Crystal record: InAlB2Sb4 (I-42m)

InAlB2Sb4 was built from InGaB2N4 (I-42m; itself made from BN by substitution) by replacing Ga by Al, then replacing N by Sb.

We optimised the atoms and lattice with plane-wave r2SCAN in VASP, keeping the symmetry. For comparison we relaxed it with the hybrid HSE06 (VASP) and PBEsol (VASP).

Computing times, on virtual CPUs of a shared Intel Xeon server
Method | k-points | One run
r2SCAN (VASP) | 7×7×7 | 4 min on 2 CPUs
PBEsol (VASP) | 7×7×7 | 2.8 min on 1 CPU
LAK (VASP) | 7×7×7 | 3.4 min on 4 CPUs
v2-sregTM (VASP) | 7×7×7 | 5 min on 1 CPU
HSE06 (VASP) | 3×3×3 | 4.4 min on 16 CPUs
One run is the wall time to compute the 8-atom cell from scratch, at fixed geometry with those k-points, plus any analysis of its bands, orbitals and charges, which differs between methods. Semilocal runs correct the energies, forces and stresses of HSE06 (VASP) for a coarse k-mesh, and a single run's time leaves them out.

Spin-orbit coupling is left out of the properties listed below, though the crystal holds Sb. The HSE06 k-mesh is coarse, which can put its gap about 0.1 eV off.

The crystal is tetragonal (I-42m). Its primitive cell in extended XYZ format, in Å:
8
Lattice="-2.8663 2.8663 6.0269 2.8663 -2.8663 6.0269 2.8663 2.8663 -6.0269" pbc="T T T"
B 0 2.866 3.013
B 2.866 0 3.013
Sb 1.381 -1.381 7.788
Sb -1.381 1.381 7.788
Sb 1.485 1.485 -1.761
Sb 1.381 1.381 4.266
Al 0 0 6.027
In 0 0 0

At 0 K, PBEsol finds no imaginary vibration at the zone centre. In r2SCAN it is unstable against its elements.

Method | Band gap (eV) | Formation energy (eV/atom) | Volume per atom (Å³) | Bulk modulus (GPa)
r2SCAN | 0.00 | 0.273 | 24.76 | 67
HSE06 | 0.22 | 0.275 | 24.40 | n/a
PBEsol | 0.00 | 0.358 | 24.32 | 67

It has no band gap in r2SCAN. The hybrid B1WC in the program VASP has no result, as it failed a test of convergence.